Crystal record: Sr3ZrTiRuO9 (P3m1)

This crystal was derived from Sr3Ti2RuO9 (P-3m1; itself made from SrTiO3 by substitution) by replacing 50% of the Ti by Zr in an ordered pattern.

Method
PBEsol: plane-wave DFT, gave the structure
MACE-MPA-0: machine-learned potential, relaxed for itself
r2SCAN: meta-GGA DFT, relaxed for itself

Computing times, on virtual CPUs of a shared Intel Xeon (Granite Rapids) server
Method | k-points | Work | Runs | Total CPU time
PBEsol | 6×6×4 | 3 cells of 15 atoms, relaxed, with phonons and elastic constants | 186 | 17 h
r2SCAN | 6×6×4 | 3 cells of 15 atoms, relaxed, with phonons and elastic constants | 88 | 20 h
HSEsol | 4×4×3 | 2 cells of 15 atoms, fixed geometry | 2 | 31 min
MACE-MPA-0 | n/a | 3 cells of 15 atoms, relaxed, some with phonons and elastic constants | 100 | 0.7 min
This crystal was computed as one of a series. A total includes any relaxation, mostly from another method's geometry, and further runs for band edges, spin states, other properties or references, whose cells and meshes can differ.

PBEsol often misses the gap of magnetic compounds like this one. The density of states is a broadened average over interpolated bands, and can be 20% or more from the value at the Fermi level itself. The spins were started parallel, and another order may lie lower.

Structure
Trigonal, P3m1 (No. 156), with a = 5.610 Å, c = 6.891 Å
O 3d (0.1626, 0.3251, 0.842), 3d (0.5048, 0.0097, 0.493), 3d (0.3351, 0.1675, 0.168)
Zr 1b (1/3, 2/3, 0.666)
Ti 1c (2/3, 1/3, 0.327)
Sr 1c (2/3, 1/3, 0.839), 1a (0, 0, 0.488), 1b (1/3, 2/3, 0.167)
Ru 1a (0, 0, 0.007)

Properties
Property | PBEsol | MACE-MPA-0 | r2SCAN
Formation energy (eV/atom) | −2.833 | −2.863 | n/a
Spin moment per atom (μB) | 0.13 | n/a | 0.13
Volume per atom (Å³) | 12.52 | 13.19 | 12.71
Bulk modulus (GPa) | 180 | 151 | 181
Density of states within 0.4 eV of E_F (states/eV per atom) | 0.21 | n/a | 0.16
Shear modulus (GPa) | 96 | 74 | 95

It has no band gap in PBEsol, and the states at the Fermi level are mainly Ru d and O p.

Stability
At 0 K, PBEsol finds no imaginary vibration at the zone centre, though MACE-MPA-0 finds it unstable, with imaginary vibration at the zone centre (down to 46i cm⁻¹).